Relaxed structures: Mg4GeSiO8

In Mg4GeSiO8, every Si atom was replaced by Sn or Hf. Each began in the structure of Mg4GeSiO8, and the atoms and the lattice relaxed within its symmetry.

Mg4GeSnO8 (P3m1), relaxed in PBE (VASP):
{"group": "P3m1", "cell": {"a": 6.119, "c": 5.15}, "sites": [["Ge", "1c", "2/3", "1/3", 0.0622], ["Mg", "1a", 0, 0, 0.9723], ["Mg", "3d", 0.5022, 0.0044, 0.506], ["O", "1b", "1/3", "2/3", 0.3307], ["O", "1c", "2/3", "1/3", 0.7166], ["O", "3d", 0.1724, 0.3447, 0.7554], ["O", "3d", 0.3664, 0.1832, 0.2258], ["Sn", "1b", "1/3", "2/3", 0.9565]]}

Mg4GeHfO8 (P3m1), relaxed in PBE (VASP):
{"group": "P3m1", "cell": {"a": 6.11, "c": 5.172}, "sites": [["Ge", "1c", "2/3", "1/3", 0.06], ["Hf", "1b", "1/3", "2/3", 0.9537], ["Mg", "1a", 0, 0, 0.9684], ["Mg", "3d", 0.5015, 0.003, 0.5037], ["O", "1b", "1/3", "2/3", 0.3333], ["O", "1c", "2/3", "1/3", 0.7147], ["O", "3d", 0.1739, 0.3478, 0.7628], ["O", "3d", 0.3663, 0.1832, 0.2236]]}
